Relaxed structures: MgZnO2

Films of MgZnO2 with (11-20) faces were cut to different thicknesses. Each has the bulk's composition, and bare surfaces. The in-plane lattice was held at the bulk's, and all atoms relaxed.

The (11-20) surface of MgZnO2 (P3m1), 4.9 Å film, relaxed in PBE (VASP):
24
Lattice="10.4356 0 0 0 5.7116 0 0 0 16.2976" pbc="T T F"
O 0.707 2.813 6.502
O 5.819 2.853 6.523
O 8.45 4.795 6.48
Mg 2.603 3.003 6.635
Mg 5.193 4.67 6.619
O 3.307 4.771 6.551
Zn 7.689 3.053 6.704
Zn 10.323 4.502 6.706
Mg 2.652 0.02 8.149
O 5.86 0.003 8.149
Zn 7.875 0.042 8.149
Zn 0.084 1.867 8.149
O 3.259 1.915 8.149
Mg 5.247 1.881 8.149
O 8.484 1.934 8.149
O 0.645 5.668 8.149
Zn 7.689 3.053 9.593
Zn 10.323 4.502 9.591
Mg 2.603 3.003 9.662
Mg 5.193 4.67 9.678
O 3.307 4.771 9.747
O 0.707 2.813 9.796
O 5.819 2.853 9.774
O 8.45 4.795 9.818

The (11-20) surface of MgZnO2 (P3m1), 6.6 Å film, relaxed in PBE (VASP):
32
Lattice="10.4356 0 0 0 5.7116 0 0 0 17.9464" pbc="T T F"
O 0.7 2.831 6.491
O 5.819 2.858 6.527
O 3.307 4.763 6.546
O 8.451 4.779 6.479
Mg 5.19 4.667 6.621
Mg 2.591 3.007 6.665
Zn 7.683 3.05 6.759
Zn 10.319 4.513 6.779
Mg 2.656 0.024 8.098
Zn 7.839 0.034 8.082
Zn 0.048 1.856 8.054
Mg 5.242 1.891 8.125
O 5.829 5.71 8.147
O 3.251 1.921 8.155
O 8.465 1.92 8.161
O 0.656 5.677 8.164
O 0.656 2.821 9.783
Mg 2.656 2.88 9.848
O 5.829 2.854 9.799
Mg 5.242 4.746 9.821
O 3.251 4.777 9.792
O 8.465 4.776 9.786
Zn 7.839 2.89 9.864
Zn 0.048 4.712 9.893
Zn 7.683 0.194 11.187
Zn 10.319 1.657 11.167
Mg 2.591 0.151 11.281
Mg 5.19 1.811 11.325
O 5.819 0.003 11.42
O 3.307 1.907 11.401
O 8.451 1.923 11.467
O 0.7 5.686 11.455

The (11-20) surface of MgZnO2 (P3m1), 8.2 Å film, relaxed in PBE (VASP):
40
Lattice="10.4356 0 0 0 5.7116 0 0 0 19.5952" pbc="T T F"
O 0.693 2.832 6.504
O 5.816 2.858 6.517
O 8.443 4.784 6.482
Mg 5.185 4.667 6.617
O 3.301 4.758 6.55
Mg 2.586 3.001 6.654
Zn 7.68 3.05 6.738
Zn 10.312 4.517 6.758
Mg 2.656 0.016 8.114
O 5.826 0.002 8.139
Zn 7.837 0.023 8.11
Zn 0.05 1.88 8.099
O 3.253 1.912 8.143
Mg 5.242 1.891 8.121
O 8.461 1.914 8.143
O 0.654 5.691 8.144
O 0.656 2.829 9.798
O 5.803 2.842 9.798
Mg 2.662 2.871 9.798
Zn 7.821 2.865 9.798
Zn 0.024 4.732 9.798
O 3.25 4.783 9.798
Mg 5.253 4.76 9.798
O 8.435 4.775 9.798
Mg 2.656 0.016 11.481
O 5.826 0.002 11.456
Zn 7.837 0.023 11.485
Zn 0.05 1.88 11.496
O 3.253 1.912 11.452
Mg 5.242 1.891 11.474
O 8.461 1.914 11.452
O 0.654 5.691 11.451
Zn 10.312 4.517 12.837
Mg 2.586 3.001 12.941
Zn 7.68 3.05 12.857
Mg 5.185 4.667 12.979
O 3.301 4.758 13.045
O 0.693 2.832 13.091
O 5.816 2.858 13.078
O 8.443 4.784 13.113
